Relaxed structures: LaFe2Si2

Films of LaFe2Si2 were cut with (100) or (101) faces. Each has the bulk's composition, and bare surfaces. Indices refer to the conventional cell of the ordered crystal (I4/mmm). The in-plane lattice was held at the bulk's, and all atoms relaxed.

The (100) surface of LaFe2Si2 (I4/mmm), 8.1 Å film, relaxed in PBE (GPAW) (doubtful):
20
Lattice="9.9514 0 0 0 4.0614 0 0 0 19.0809" pbc="T T F"
Si 1.75 2.031 6.438
La 4.976 2.031 6.414
Si 8.201 2.031 6.438
Fe 2.719 0 6.73
Fe 7.233 0 6.73
La 0 0 8.176
Fe 2.623 2.031 8.571
Fe 7.329 2.031 8.571
Si 3.737 0 8.728
Si 6.214 0 8.728
Si 1.238 2.031 10.352
Si 8.713 2.031 10.352
Fe 2.353 0 10.51
Fe 7.598 0 10.51
La 4.976 2.031 10.904
Fe 2.257 2.031 12.351
Fe 7.694 2.031 12.351
Si 3.226 0 12.643
Si 6.726 0 12.643
La 0 0 12.667

The (101) surface of LaFe2Si2 (I4/mmm), 15.0 Å film, relaxed in PBE (GPAW) (doubtful):
20
Lattice="5.745 0.0023 0 -1.4371 3.7986 0 0 0 26.9266" pbc="T T F"
Si -0.101 2.133 6.466
Fe 0.832 0.315 7.353
La 2.656 3.176 7.69
Fe 0.023 2.18 8.806
Si 1.741 0.659 9.39
Si 4.037 1.527 10.196
Fe 4.256 3.781 10.589
La 1.435 2.714 11.66
Fe 4.282 1.62 12.499
Si 0.162 0.061 12.876
Si 2.697 1.02 14.051
Fe 2.885 3.262 14.428
La -0.013 2.166 15.266
Fe 2.911 1.101 16.338
Si 3.13 3.355 16.731
Si 1.118 0.423 17.537
Fe 1.399 2.7 18.121
La 4.511 1.706 19.236
Fe 2.027 0.767 19.574
Si 1.523 2.747 20.461
